Relaxed structures: Fe3Co4

The outermost plane of Co on both faces of a (001) film of Fe3Co4 was replaced by Mn, Ni or Pd. The film has 7 atoms in its cell. They relaxed, at the in-plane lattice that an earlier step gave it.

A (001) film of Fe3Co4, about 10 Å thick ({100} on the underlying cubic axes), spin-polarized, relaxed in PBEsol (VASP):
7
Lattice="2.7919 0 0 0 2.7919 0 0 0 21.3226" pbc="T T F"
Co 0 0 6.579
Fe 1.396 1.396 7.821
Co 0 0 9.277
Fe 1.396 1.396 10.661
Co 0 0 12.046
Fe 1.396 1.396 13.502
Co 0 0 14.743

A (001) film of Fe3Co4, about 10 Å thick ({100} on the underlying cubic axes), spin-polarized, relaxed in LDA (our DFT code):
7
Lattice="2.7919 0 0 0 2.7919 0 0 0 21.3226" pbc="T T F"
Co 0 0 6.686
Fe 1.396 1.396 7.881
Co 0 0 9.307
Fe 1.396 1.396 10.661
Co 0 0 12.015
Fe 1.396 1.396 13.442
Co 0 0 14.637

A (001) film of Fe3Co4, about 10 Å thick ({100} on the underlying cubic axes), spin-polarized, relaxed in r2SCAN (our DFT code):
7
Lattice="2.7919 0 0 0 2.7919 0 0 0 21.3226" pbc="T T F"
Co 0 0 6.447
Fe 1.396 1.396 7.753
Co 0 0 9.248
Fe 1.396 1.396 10.661
Co 0 0 12.074
Fe 1.396 1.396 13.57
Co 0 0 14.876

A (001) film of Fe3Co4, about 10 Å thick ({100} on the underlying cubic axes), with Mn for the outermost Co, spin-polarized, relaxed in PBEsol (VASP):
7
Lattice="2.7919 0 0 0 2.7919 0 0 0 21.1781" pbc="T T F"
Mn 0 0 6.219
Fe 1.396 1.396 7.785
Co 0 0 9.191
Fe 1.396 1.396 10.589
Co 0 0 11.987
Fe 1.396 1.396 13.393
Mn 0 0 14.959

A (001) film of Fe3Co4, about 10 Å thick ({100} on the underlying cubic axes), with Mn for the outermost Co, spin-polarized, relaxed in LDA (our DFT code):
7
Lattice="2.7919 0 0 0 2.7919 0 0 0 21.1781" pbc="T T F"
Mn 0 0 6.366
Fe 1.396 1.396 7.859
Co 0 0 9.225
Fe 1.396 1.396 10.589
Co 0 0 11.953
Fe 1.396 1.396 13.319
Mn 0 0 14.812

A (001) film of Fe3Co4, about 10 Å thick ({100} on the underlying cubic axes), with Mn for the outermost Co, spin-polarized, relaxed in r2SCAN (our DFT code):
7
Lattice="2.7919 0 0 0 2.7919 0 0 0 21.1781" pbc="T T F"
Mn 0 0 6.06
Fe 1.396 1.396 7.721
Co 0 0 9.161
Fe 1.396 1.396 10.589
Co 0 0 12.017
Fe 1.396 1.396 13.457
Mn 0 0 15.118

A (001) film of Fe3Co4, about 10 Å thick ({100} on the underlying cubic axes), with Ni for the outermost Co, spin-polarized, relaxed in PBEsol (VASP):
7
Lattice="2.7919 0 0 0 2.7919 0 0 0 21.1781" pbc="T T F"
Ni 0 0 6.47
Fe 1.396 1.396 7.767
Co 0 0 9.187
Fe 1.396 1.396 10.589
Co 0 0 11.991
Fe 1.396 1.396 13.411
Ni 0 0 14.708

A (001) film of Fe3Co4, about 10 Å thick ({100} on the underlying cubic axes), with Ni for the outermost Co, spin-polarized, relaxed in LDA (our DFT code):
7
Lattice="2.7919 0 0 0 2.7919 0 0 0 21.1781" pbc="T T F"
Ni 0 0 6.608
Fe 1.396 1.396 7.844
Co 0 0 9.222
Fe 1.396 1.396 10.589
Co 0 0 11.956
Fe 1.396 1.396 13.334
Ni 0 0 14.57

A (001) film of Fe3Co4, about 10 Å thick ({100} on the underlying cubic axes), with Ni for the outermost Co, spin-polarized, relaxed in r2SCAN (our DFT code):
7
Lattice="2.7919 0 0 0 2.7919 0 0 0 21.1781" pbc="T T F"
Ni 0 0 6.359
Fe 1.396 1.396 7.68
Co 0 0 9.145
Fe 1.396 1.396 10.589
Co 0 0 12.033
Fe 1.396 1.396 13.498
Ni 0 0 14.819

A (001) film of Fe3Co4, about 10 Å thick ({100} on the underlying cubic axes), with Pd for the outermost Co, spin-polarized, relaxed in PBEsol (VASP):
7
Lattice="2.7919 0 0 0 2.7919 0 0 0 21.1781" pbc="T T F"
Pd 0 0 6.071
Fe 1.396 1.396 7.733
Co 0 0 9.203
Fe 1.396 1.396 10.589
Co 0 0 11.975
Fe 1.396 1.396 13.445
Pd 0 0 15.107

A (001) film of Fe3Co4, about 10 Å thick ({100} on the underlying cubic axes), with Pd for the outermost Co, spin-polarized, relaxed in LDA (our DFT code):
7
Lattice="2.7919 0 0 0 2.7919 0 0 0 21.1781" pbc="T T F"
Pd 0 0 6.204
Fe 1.396 1.396 7.814
Co 0 0 9.234
Fe 1.396 1.396 10.589
Co 0 0 11.944
Fe 1.396 1.396 13.364
Pd 0 0 14.974

A (001) film of Fe3Co4, about 10 Å thick ({100} on the underlying cubic axes), with Pd for the outermost Co, spin-polarized, relaxed in r2SCAN (our DFT code):
7
Lattice="2.7919 0 0 0 2.7919 0 0 0 21.1781" pbc="T T F"
Pd 0 0 5.981
Fe 1.396 1.396 7.67
Co 0 0 9.151
Fe 1.396 1.396 10.589
Co 0 0 12.027
Fe 1.396 1.396 13.508
Pd 0 0 15.197
